Relaxed structures: HfTaS2Se2

One point defect at a time was put into HfTaS2Se2: S vacancy (next to 2 Hf and 1 Ta); S vacancy (next to 1 Hf and 2 Ta). The perfect cell has 24 atoms. Its lattice was held, and the atoms relaxed.

HfTaS2Se2 (Pm), relaxed in PBE+D3(BJ) (VASP):
{"group": "Pm", "cell": {"a": 5.931, "b": 3.501, "c": 6.089, "beta": 90.15}, "sites": [["Hf", "1b", 0.9845, 0.5, 0.4998], ["S", "1a", 0.7393, 0, 0.6756], ["S", "1b", 0.7432, 0.5, 0.1581], ["Se", "1a", 0.271, 0, 0.3289], ["Se", "1b", 0.2702, 0.5, 0.8372], ["Ta", "1a", 0.9918, 0, 0.0004]]}

A neutral S vacancy (next to 2 Hf and 1 Ta) in HfTaS2Se2 (Pm), 24-atom cell, relaxed in PBE+D3(BJ) (VASP):
23
Lattice="-5.9226 0 -6.0819 5.9385 0 -6.0969 5.9306 -7.0016 -0.0075" pbc="T T T"
Ta 0.079 0 -11.769
S 4.481 -5.249 -11.261
Se 1.629 -3.437 -10.244
Se 1.745 0 -9.984
Hf 5.799 -5.301 -9.051
Hf -0.132 -1.701 -9.043
S 4.35 -3.452 -8.121
S -1.636 0 -8.048
Se 1.471 -5.291 -7.06
Se 7.613 -5.303 -7.12
Se 1.683 -1.699 -7.112
Ta 5.869 -3.695 -6.239
Ta -0.061 -3.307 -6.231
Ta -0.073 0 -6.138
S 4.473 -1.753 -5.172
S 4.381 -5.273 -5.08
S -1.55 -1.729 -5.073
Se 1.621 -3.565 -4.155
Se 1.557 0 -4.054
Hf 5.976 -5.068 -3.191
Hf 0.045 -1.934 -3.183
S 4.342 -3.55 -2.032
Se 1.463 -1.711 -0.971

A neutral S vacancy (next to 1 Hf and 2 Ta) in HfTaS2Se2 (Pm), 24-atom cell, relaxed in PBE+D3(BJ) (VASP):
23
Lattice="-5.9226 0 -6.0819 5.9385 0 -6.0969 5.9306 -7.0016 -0.0075" pbc="T T T"
Ta 5.864 -6.853 -12.12
S 4.319 -5.251 -11.128
Se 1.528 -3.54 -10.231
Se 7.539 -6.97 -10.148
Hf -0.124 -1.783 -9.257
Hf 5.827 -5.251 -9.078
S 4.403 -3.445 -8.035
S -1.527 -0.055 -8.028
Se 1.681 -1.922 -7.182
Se 1.8 -5.251 -6.926
Se 7.346 -5.251 -6.936
Ta 6.021 -3.109 -6.265
Ta 0.091 -0.392 -6.258
Ta -0.075 -3.65 -6.023
S -1.576 -1.782 -5.189
S 4.355 -1.718 -5.196
Se 7.451 -6.963 -4.149
Se 1.601 -3.533 -4.051
Hf -0.132 -1.718 -3.167
Hf 6.025 -5.251 -2.696
S 4.397 -6.96 -2.02
S 4.397 -3.543 -2.02
Se 1.673 -1.579 -1.093
